Relaxed structures: MgGeN2

Films of MgGeN2 with (010) faces were cut to different thicknesses. Each has the bulk's composition, and bare surfaces. Indices refer to the conventional cell of the ordered crystal (Pna21). The in-plane lattice was held at the bulk's, and all atoms relaxed.

The (010) surface of MgGeN2 (Pna21), 6.7 Å film, relaxed in PBE (VASP):
16
Lattice="5.223 0 0 0 5.5495 0 0 0 18.236" pbc="T T F"
N 3.136 2.219 6.447
Mg 5.149 2.216 6.642
N 0.732 0.337 6.794
Ge 2.508 0.651 6.94
Mg 2.613 3.242 8.159
N 3.331 5.154 8.213
Ge 5.214 5.096 8.305
N 0.506 3.284 8.364
N 0.506 0.509 9.872
Ge 5.214 2.321 9.931
N 3.331 2.379 10.023
Mg 2.613 0.467 10.076
Ge 2.508 3.426 11.296
N 0.732 3.112 11.441
Mg 5.149 4.991 11.594
N 3.136 4.993 11.789

The (010) surface of MgGeN2 (Pna21), 10.0 Å film, relaxed in PBE (VASP):
24
Lattice="5.223 0 0 0 5.5495 0 0 0 21.5655" pbc="T T F"
N 3.132 2.278 6.474
Mg 5.146 2.269 6.657
N 0.727 0.379 6.76
Ge 2.502 0.697 6.912
Mg 2.608 3.273 8.221
N 3.331 5.188 8.176
Ge 5.212 5.142 8.275
N 0.501 3.334 8.389
N 0.508 0.56 9.829
Ge 5.188 2.371 9.942
Mg 2.624 0.475 9.99
N 3.305 2.446 10.061
N 0.694 3.104 11.504
Ge 2.577 3.178 11.623
Mg 0.012 5.075 11.576
N 3.12 4.989 11.737
N 3.113 2.216 13.176
Ge 2.601 0.408 13.291
Mg 5.22 2.276 13.345
N 0.719 0.361 13.39
Ge 5.114 4.853 14.654
N 3.338 5.171 14.806
Mg 2.535 3.28 14.909
N 0.52 3.271 15.092

The (010) surface of MgGeN2 (Pna21), 13.3 Å film, relaxed in PBE (VASP):
32
Lattice="5.223 0 0 0 5.5495 0 0 0 24.8951" pbc="T T F"
N 3.131 2.253 6.466
Mg 5.145 2.244 6.651
N 0.727 0.357 6.77
Ge 2.502 0.674 6.916
Mg 2.606 3.253 8.209
N 3.33 5.167 8.182
Ge 5.212 5.118 8.284
N 0.501 3.309 8.382
N 0.502 0.532 9.844
Ge 5.186 2.346 9.93
Mg 2.622 0.45 9.998
N 3.304 2.426 10.045
N 0.696 3.091 11.483
Ge 2.577 3.158 11.604
Mg 0.003 5.055 11.616
N 3.115 4.965 11.753
N 3.115 2.19 13.143
Ge 2.577 0.383 13.291
Mg 0.003 2.28 13.279
N 0.696 0.316 13.412
N 3.304 5.2 14.85
Mg 2.622 3.225 14.897
Ge 5.186 5.121 14.965
N 0.502 3.307 15.051
N 0.501 0.534 16.513
Ge 5.212 2.343 16.611
Mg 2.606 0.478 16.686
N 3.33 2.392 16.713
Ge 2.502 3.449 17.979
N 0.727 3.132 18.125
Mg 5.145 5.019 18.244
N 3.131 5.027 18.429

The (010) surface of MgGeN2 (Pna21), 16.6 Å film, relaxed in PBE (VASP):
40
Lattice="5.223 0 0 0 5.5495 0 0 0 28.2247" pbc="T T F"
N 3.13 2.275 6.467
Mg 5.145 2.266 6.651
N 0.726 0.378 6.766
Ge 2.502 0.695 6.913
Mg 2.606 3.274 8.212
N 3.329 5.188 8.178
Ge 5.211 5.14 8.281
N 0.5 3.331 8.383
N 0.502 0.555 9.839
Ge 5.185 2.368 9.932
Mg 2.621 0.474 9.992
N 3.303 2.448 10.05
N 0.695 3.112 11.486
Ge 2.576 3.181 11.61
Mg 0.002 5.076 11.606
N 3.115 4.989 11.744
N 3.109 2.218 13.156
Ge 2.575 0.408 13.278
Mg 0.002 2.304 13.286
N 0.696 0.336 13.397
N 3.307 5.214 14.828
Mg 2.614 3.245 14.939
Ge 5.187 5.141 14.947
N 0.497 3.331 15.069
N 0.503 0.56 16.481
Mg 2.613 0.473 16.619
Ge 5.188 2.368 16.614
N 3.307 2.438 16.738
N 0.691 3.102 18.174
Mg 0.009 5.076 18.232
Ge 2.574 3.181 18.293
N 3.114 4.994 18.386
N 3.111 2.219 19.842
Ge 2.6 0.41 19.944
N 0.717 0.361 20.046
Mg 5.218 2.276 20.013
Ge 5.113 4.854 21.312
N 3.337 5.171 21.459
Mg 2.533 3.283 21.573
N 0.519 3.274 21.758
